Relaxed structures: In2Ga3Al3As8

The Al and Ga atoms of In2Ga3Al3As8 were arranged in different patterns on the sites that they share. All patterns used one cell of 16 atoms with 6 of these sites, and the atoms and the lattice relaxed.

In2Ga3Al3As8 (P3m1), P3m1 order with 20% unlike pairs, relaxed in HSE06 (VASP):
{"group": "P3m1", "cell": {"a": 4.077, "c": 26.894}, "sites": [["Al", "1a", 0, 0, 0.1248], ["Al", "1c", "2/3", "1/3", 0.0034], ["Al", "1c", "2/3", "1/3", 0.5031], ["As", "1a", 0, 0, 0.2167], ["As", "1a", 0, 0, 0.474], ["As", "1a", 0, 0, 0.7171], ["As", "1a", 0, 0, 0.9742], ["As", "1c", "2/3", "1/3", 0.0953], ["As", "1c", "2/3", "1/3", 0.3379], ["As", "1c", "2/3", "1/3", 0.595], ["As", "1c", "2/3", "1/3", 0.8381], ["Ga", "1a", 0, 0, 0.6252], ["Ga", "1c", "2/3", "1/3", 0.2466], ["Ga", "1c", "2/3", "1/3", 0.7468], ["In", "1a", 0, 0, 0.3758], ["In", "1a", 0, 0, 0.8761]]}

In2Ga3Al3As8 (P3m1), P3m1 order with 20% unlike pairs, relaxed in PBEsol (VASP):
{"group": "P3m1", "cell": {"a": 4.071, "c": 26.86}, "sites": [["Al", "1a", 0, 0, 0.1249], ["Al", "1c", "2/3", "1/3", 0.0032], ["Al", "1c", "2/3", "1/3", 0.5032], ["As", "1a", 0, 0, 0.2169], ["As", "1a", 0, 0, 0.474], ["As", "1a", 0, 0, 0.7171], ["As", "1a", 0, 0, 0.9739], ["As", "1c", "2/3", "1/3", 0.0952], ["As", "1c", "2/3", "1/3", 0.3379], ["As", "1c", "2/3", "1/3", 0.5953], ["As", "1c", "2/3", "1/3", 0.8378], ["Ga", "1a", 0, 0, 0.6253], ["Ga", "1c", "2/3", "1/3", 0.2468], ["Ga", "1c", "2/3", "1/3", 0.7466], ["In", "1a", 0, 0, 0.376], ["In", "1a", 0, 0, 0.876]]}

In2Ga3Al3As8 (P3m1), P3m1 order with 20% unlike pairs, relaxed in r2SCAN (VASP):
{"group": "P3m1", "cell": {"a": 4.075, "c": 26.908}, "sites": [["Al", "1a", 0, 0, 0.1249], ["Al", "1c", "2/3", "1/3", 0.0035], ["Al", "1c", "2/3", "1/3", 0.5032], ["As", "1a", 0, 0, 0.2167], ["As", "1a", 0, 0, 0.4741], ["As", "1a", 0, 0, 0.717], ["As", "1a", 0, 0, 0.9742], ["As", "1c", "2/3", "1/3", 0.0953], ["As", "1c", "2/3", "1/3", 0.3377], ["As", "1c", "2/3", "1/3", 0.595], ["As", "1c", "2/3", "1/3", 0.8378], ["Ga", "1a", 0, 0, 0.6252], ["Ga", "1c", "2/3", "1/3", 0.2467], ["Ga", "1c", "2/3", "1/3", 0.7466], ["In", "1a", 0, 0, 0.376], ["In", "1a", 0, 0, 0.8761]]}

In2Ga3Al3As8 (P3m1), P3m1 order with 40% unlike pairs, relaxed in HSE06 (VASP):
{"group": "P3m1", "cell": {"a": 4.077, "c": 26.903}, "sites": [["Al", "1a", 0, 0, 0.1247], ["Al", "1c", "2/3", "1/3", 0.503], ["Al", "1c", "2/3", "1/3", 0.7461], ["As", "1a", 0, 0, 0.2166], ["As", "1a", 0, 0, 0.4738], ["As", "1a", 0, 0, 0.7169], ["As", "1a", 0, 0, 0.9735], ["As", "1c", "2/3", "1/3", 0.0954], ["As", "1c", "2/3", "1/3", 0.3378], ["As", "1c", "2/3", "1/3", 0.5949], ["As", "1c", "2/3", "1/3", 0.8373], ["Ga", "1a", 0, 0, 0.6251], ["Ga", "1c", "2/3", "1/3", 0.0034], ["Ga", "1c", "2/3", "1/3", 0.2465], ["In", "1a", 0, 0, 0.3757], ["In", "1a", 0, 0, 0.8754]]}

In2Ga3Al3As8 (P3m1), P3m1 order with 40% unlike pairs, relaxed in PBEsol (VASP):
{"group": "P3m1", "cell": {"a": 4.07, "c": 26.869}, "sites": [["Al", "1a", 0, 0, 0.1247], ["Al", "1c", "2/3", "1/3", 0.5029], ["Al", "1c", "2/3", "1/3", 0.746], ["As", "1a", 0, 0, 0.2167], ["As", "1a", 0, 0, 0.4737], ["As", "1a", 0, 0, 0.7168], ["As", "1a", 0, 0, 0.9737], ["As", "1c", "2/3", "1/3", 0.0952], ["As", "1c", "2/3", "1/3", 0.3377], ["As", "1c", "2/3", "1/3", 0.5949], ["As", "1c", "2/3", "1/3", 0.8373], ["Ga", "1a", 0, 0, 0.6251], ["Ga", "1c", "2/3", "1/3", 0.0034], ["Ga", "1c", "2/3", "1/3", 0.2466], ["In", "1a", 0, 0, 0.3758], ["In", "1a", 0, 0, 0.8758]]}

In2Ga3Al3As8 (P3m1), P3m1 order with 40% unlike pairs, relaxed in r2SCAN (VASP):
{"group": "P3m1", "cell": {"a": 4.074, "c": 26.917}, "sites": [["Al", "1a", 0, 0, 0.1247], ["Al", "1c", "2/3", "1/3", 0.503], ["Al", "1c", "2/3", "1/3", 0.746], ["As", "1a", 0, 0, 0.2165], ["As", "1a", 0, 0, 0.4739], ["As", "1a", 0, 0, 0.7169], ["As", "1a", 0, 0, 0.9737], ["As", "1c", "2/3", "1/3", 0.0954], ["As", "1c", "2/3", "1/3", 0.3376], ["As", "1c", "2/3", "1/3", 0.5948], ["As", "1c", "2/3", "1/3", 0.837], ["Ga", "1a", 0, 0, 0.6252], ["Ga", "1c", "2/3", "1/3", 0.0036], ["Ga", "1c", "2/3", "1/3", 0.2465], ["In", "1a", 0, 0, 0.3758], ["In", "1a", 0, 0, 0.8756]]}

In2Ga3Al3As8 (P3m1), P3m1 order with 30% unlike pairs, relaxed in HSE06 (VASP):
{"group": "P3m1", "cell": {"a": 4.077, "c": 26.908}, "sites": [["Al", "1a", 0, 0, 0.125], ["Al", "1a", 0, 0, 0.6246], ["Al", "1c", "2/3", "1/3", 0.2461], ["As", "1a", 0, 0, 0.2167], ["As", "1a", 0, 0, 0.4734], ["As", "1a", 0, 0, 0.7165], ["As", "1a", 0, 0, 0.9737], ["As", "1c", "2/3", "1/3", 0.0955], ["As", "1c", "2/3", "1/3", 0.3373], ["As", "1c", "2/3", "1/3", 0.5953], ["As", "1c", "2/3", "1/3", 0.8377], ["Ga", "1c", "2/3", "1/3", 0.0036], ["Ga", "1c", "2/3", "1/3", 0.5034], ["Ga", "1c", "2/3", "1/3", 0.7464], ["In", "1a", 0, 0, 0.3754], ["In", "1a", 0, 0, 0.8756]]}

In2Ga3Al3As8 (P3m1), P3m1 order with 30% unlike pairs, relaxed in PBEsol (VASP):
{"group": "P3m1", "cell": {"a": 4.07, "c": 26.877}, "sites": [["Al", "1a", 0, 0, 0.1247], ["Al", "1a", 0, 0, 0.6246], ["Al", "1c", "2/3", "1/3", 0.2461], ["As", "1a", 0, 0, 0.2166], ["As", "1a", 0, 0, 0.4737], ["As", "1a", 0, 0, 0.7167], ["As", "1a", 0, 0, 0.9736], ["As", "1c", "2/3", "1/3", 0.0952], ["As", "1c", "2/3", "1/3", 0.3374], ["As", "1c", "2/3", "1/3", 0.5952], ["As", "1c", "2/3", "1/3", 0.8376], ["Ga", "1c", "2/3", "1/3", 0.0034], ["Ga", "1c", "2/3", "1/3", 0.5034], ["Ga", "1c", "2/3", "1/3", 0.7465], ["In", "1a", 0, 0, 0.3758], ["In", "1a", 0, 0, 0.8757]]}

In2Ga3Al3As8 (P3m1), P3m1 order with 30% unlike pairs, relaxed in r2SCAN (VASP):
{"group": "P3m1", "cell": {"a": 4.073, "c": 26.925}, "sites": [["Al", "1a", 0, 0, 0.1249], ["Al", "1a", 0, 0, 0.6246], ["Al", "1c", "2/3", "1/3", 0.2462], ["As", "1a", 0, 0, 0.2166], ["As", "1a", 0, 0, 0.4736], ["As", "1a", 0, 0, 0.7164], ["As", "1a", 0, 0, 0.9737], ["As", "1c", "2/3", "1/3", 0.0954], ["As", "1c", "2/3", "1/3", 0.3371], ["As", "1c", "2/3", "1/3", 0.5953], ["As", "1c", "2/3", "1/3", 0.8374], ["Ga", "1c", "2/3", "1/3", 0.0037], ["Ga", "1c", "2/3", "1/3", 0.5035], ["Ga", "1c", "2/3", "1/3", 0.7464], ["In", "1a", 0, 0, 0.3756], ["In", "1a", 0, 0, 0.8757]]}

In2Ga3Al3As8 (P3m1), P3m1 order with 0% unlike pairs, relaxed in HSE06 (VASP):
{"group": "P3m1", "cell": {"a": 4.076, "c": 26.895}, "sites": [["Al", "1a", 0, 0, 0.1248], ["Al", "1c", "2/3", "1/3", 0.0033], ["Al", "1c", "2/3", "1/3", 0.2459], ["As", "1a", 0, 0, 0.2165], ["As", "1a", 0, 0, 0.4733], ["As", "1a", 0, 0, 0.717], ["As", "1a", 0, 0, 0.974], ["As", "1c", "2/3", "1/3", 0.0951], ["As", "1c", "2/3", "1/3", 0.3371], ["As", "1c", "2/3", "1/3", 0.5951], ["As", "1c", "2/3", "1/3", 0.838], ["Ga", "1a", 0, 0, 0.625], ["Ga", "1c", "2/3", "1/3", 0.5031], ["Ga", "1c", "2/3", "1/3", 0.7467], ["In", "1a", 0, 0, 0.3752], ["In", "1a", 0, 0, 0.876]]}

In2Ga3Al3As8 (P3m1), P3m1 order with 0% unlike pairs, relaxed in PBEsol (VASP):
{"group": "P3m1", "cell": {"a": 4.07, "c": 26.869}, "sites": [["Al", "1a", 0, 0, 0.1247], ["Al", "1c", "2/3", "1/3", 0.003], ["Al", "1c", "2/3", "1/3", 0.2462], ["As", "1a", 0, 0, 0.2166], ["As", "1a", 0, 0, 0.4738], ["As", "1a", 0, 0, 0.7168], ["As", "1a", 0, 0, 0.9737], ["As", "1c", "2/3", "1/3", 0.0949], ["As", "1c", "2/3", "1/3", 0.3374], ["As", "1c", "2/3", "1/3", 0.5952], ["As", "1c", "2/3", "1/3", 0.8375], ["Ga", "1a", 0, 0, 0.625], ["Ga", "1c", "2/3", "1/3", 0.5034], ["Ga", "1c", "2/3", "1/3", 0.7464], ["In", "1a", 0, 0, 0.3758], ["In", "1a", 0, 0, 0.8758]]}

In2Ga3Al3As8 (P3m1), P3m1 order with 0% unlike pairs, relaxed in r2SCAN (VASP):
{"group": "P3m1", "cell": {"a": 4.073, "c": 26.916}, "sites": [["Al", "1a", 0, 0, 0.1249], ["Al", "1c", "2/3", "1/3", 0.0033], ["Al", "1c", "2/3", "1/3", 0.2461], ["As", "1a", 0, 0, 0.2165], ["As", "1a", 0, 0, 0.4736], ["As", "1a", 0, 0, 0.7168], ["As", "1a", 0, 0, 0.974], ["As", "1c", "2/3", "1/3", 0.095], ["As", "1c", "2/3", "1/3", 0.337], ["As", "1c", "2/3", "1/3", 0.5951], ["As", "1c", "2/3", "1/3", 0.8376], ["Ga", "1a", 0, 0, 0.625], ["Ga", "1c", "2/3", "1/3", 0.5034], ["Ga", "1c", "2/3", "1/3", 0.7465], ["In", "1a", 0, 0, 0.3756], ["In", "1a", 0, 0, 0.8759]]}
